Ti4IrRhCo6Al4 (I4mm)

This crystal was built from Ti2RhCo3Al2 (P4mm; itself made from TiCo2Al by substitution) by replacing 50% of the Rh by Ir in an ordered pattern.

We optimised the atoms and lattice with plane-wave r2SCAN, keeping the symmetry. For comparison we relaxed it with the hybrid HSE06, PBEsol and the machine-learned potential MACE-MPA-0.

Computing times, on virtual CPUs of a shared AMD EPYC server
Method | k-points | One run
r2SCAN | 7×7×7 | 2.9 min on 1 CPU
PBEsol | 7×7×7 | 1.8 min on 1 CPU
r2SCAN+rVV10 | 7×7×7 | 4 min on 2 CPUs
HSE06 | 7×7×7 | 2 min on 16 CPUs
HSE03 | 7×7×7 | 2 min on 16 CPUs
MACE-MPA-0 | n/a | under 1 s on 1 CPU
One run is the wall time to compute the 16-atom cell from scratch, at fixed geometry with those k-points, plus any analysis of its bands, orbitals and charges, which differs between methods.

The properties listed below are for a state with no moment on Co. HSE06 tends to make a metal's bands too wide and its moments too large, so a GGA is often nearer to measurement. The density of states is a broadened average over interpolated bands, and can be 20% or more from the value at the Fermi level itself.

Method | Formation energy (eV/atom) | Volume per atom (Å³) | Bulk modulus (GPa) | Density of states within 0.4 eV of E_F (states/eV per atom)
r2SCAN | −0.587 | 12.65 | n/a | 0.74
HSE06 | −0.502 | 12.52 | n/a | 0.44
PBEsol | −0.648 | 12.51 | n/a | 0.76
MACE-MPA-0 | −0.652 | 12.93 | 188 | n/a

It has no band gap in r2SCAN. It has none in HSE06 or HSE03 either.

At 0 K, MACE-MPA-0 finds no imaginary vibration in a supercell of 64 atoms.

Tetragonal, I4mm (No. 107), with a = 4.205 Å, c = 22.891 Å
Al 4b (0, 1/2, 0.4981), 4b (0, 1/2, 0.2549)
Ti 4b (0, 1/2, 0.1191), 4b (0, 1/2, 0.3765)
Co 2a (0, 0, 0.0598), 2a (0, 0, 0.5602), 2a (0, 0, 0.3151), 2a (0, 0, 0.8162), 2a (0, 0, 0.4368), 2a (0, 0, 0.9374)
Ir 2a (0, 0, 0.1877)
Rh 2a (0, 0, 0.6895)